Relaxed structures: B

Hydrostatic pressure was applied to B. The atoms and the lattice relaxed at each pressure.

B (R-3m), at 2.5 GPa, relaxed in r2SCAN (VASP):
{"group": "R-3m", "cell": {"a": 4.88, "c": 12.474}, "sites": [["B", "18h", 0.06, 0.53, 0.809], ["B", "18h", 0.096, 0.548, 0.0581]]}

B (R-3m), at 2.5 GPa, relaxed in LDA (Quantum ESPRESSO):
{"group": "R-3m", "cell": {"a": 4.828, "c": 12.369}, "sites": [["B", "18h", 0.0617, 0.5309, 0.8089], ["B", "18h", 0.0956, 0.5478, 0.0584]]}

B (R-3m), at 5 GPa, relaxed in r2SCAN (VASP):
{"group": "R-3m", "cell": {"a": 4.862, "c": 12.433}, "sites": [["B", "18h", 0.0606, 0.5303, 0.8089], ["B", "18h", 0.0958, 0.5479, 0.0581]]}

B (R-3m), at 5 GPa, relaxed in LDA (Quantum ESPRESSO):
{"group": "R-3m", "cell": {"a": 4.811, "c": 12.33}, "sites": [["B", "18h", 0.0623, 0.5312, 0.8089], ["B", "18h", 0.0953, 0.5477, 0.0585]]}

B (R-3m), at 7.5 GPa, relaxed in r2SCAN (VASP):
{"group": "R-3m", "cell": {"a": 4.844, "c": 12.394}, "sites": [["B", "18h", 0.0612, 0.5306, 0.8088], ["B", "18h", 0.0955, 0.5478, 0.0581]]}

B (R-3m), at 7.5 GPa, relaxed in LDA (Quantum ESPRESSO):
{"group": "R-3m", "cell": {"a": 4.794, "c": 12.291}, "sites": [["B", "18h", 0.0628, 0.5314, 0.8088], ["B", "18h", 0.0951, 0.5475, 0.0585]]}

B (R-3m), at 10 GPa, relaxed in r2SCAN (VASP):
{"group": "R-3m", "cell": {"a": 4.827, "c": 12.356}, "sites": [["B", "18h", 0.0618, 0.5309, 0.8088], ["B", "18h", 0.0953, 0.5476, 0.0582]]}

B (R-3m), at 10 GPa, relaxed in LDA (Quantum ESPRESSO):
{"group": "R-3m", "cell": {"a": 4.778, "c": 12.254}, "sites": [["B", "18h", 0.0633, 0.5317, 0.8087], ["B", "18h", 0.0949, 0.5474, 0.0585]]}
